Relaxed structures: Cd2HgSeTe2

In Cd2HgSeTe2, every Cd atom was replaced by Mg or Zn. Each began in the structure of Cd2HgSeTe2, and the atoms and the lattice relaxed within its symmetry.

Cd2HgSeTe2 (P3m1), relaxed in WC (SIESTA):
{"group": "P3m1", "cell": {"a": 4.526, "c": 11.029}, "sites": [["Cd", "1a", 0, 0, 0.0135], ["Cd", "1c", "2/3", "1/3", 0.6673], ["Hg", "1b", "1/3", "2/3", 0.3211], ["Se", "1b", "1/3", "2/3", 0.0786], ["Te", "1a", 0, 0, 0.7573], ["Te", "1c", "2/3", "1/3", 0.4122]]}

Mg2HgSeTe2 (P3m1), relaxed in WC (SIESTA):
{"group": "P3m1", "cell": {"a": 4.504, "c": 10.895}, "sites": [["Hg", "1b", "1/3", "2/3", 0.3174], ["Mg", "1a", 0, 0, 0.0182], ["Mg", "1c", "2/3", "1/3", 0.6708], ["Se", "1b", "1/3", "2/3", 0.0717], ["Te", "1a", 0, 0, 0.7597], ["Te", "1c", "2/3", "1/3", 0.4122]]}

Zn2HgSeTe2 (P3m1), relaxed in WC (SIESTA):
{"group": "P3m1", "cell": {"a": 4.334, "c": 10.657}, "sites": [["Hg", "1b", "1/3", "2/3", 0.3153], ["Se", "1b", "1/3", "2/3", 0.0671], ["Te", "1a", 0, 0, 0.7577], ["Te", "1c", "2/3", "1/3", 0.4271], ["Zn", "1a", 0, 0, 0.0075], ["Zn", "1c", "2/3", "1/3", 0.6753]]}

Mg2HgSeTe2 (P3m1), held on the lattice of Cd2HgSeTe2, relaxed in PBEsol (VASP):
{"group": "P3m1", "cell": {"a": 4.507, "c": 11.032}, "sites": [["Hg", "1b", "1/3", "2/3", 0.3181], ["Mg", "1a", 0, 0, 0.0161], ["Mg", "1c", "2/3", "1/3", 0.6696], ["Se", "1b", "1/3", "2/3", 0.074], ["Te", "1a", 0, 0, 0.7591], ["Te", "1c", "2/3", "1/3", 0.413]]}

Mg2HgSeTe2 (P3m1), held on the lattice of Cd2HgSeTe2, relaxed in WC (SIESTA):
{"group": "P3m1", "cell": {"a": 4.526, "c": 11.03}, "sites": [["Hg", "1b", "1/3", "2/3", 0.3179], ["Mg", "1a", 0, 0, 0.017], ["Mg", "1c", "2/3", "1/3", 0.6698], ["Se", "1b", "1/3", "2/3", 0.0737], ["Te", "1a", 0, 0, 0.7595], ["Te", "1c", "2/3", "1/3", 0.4121]]}
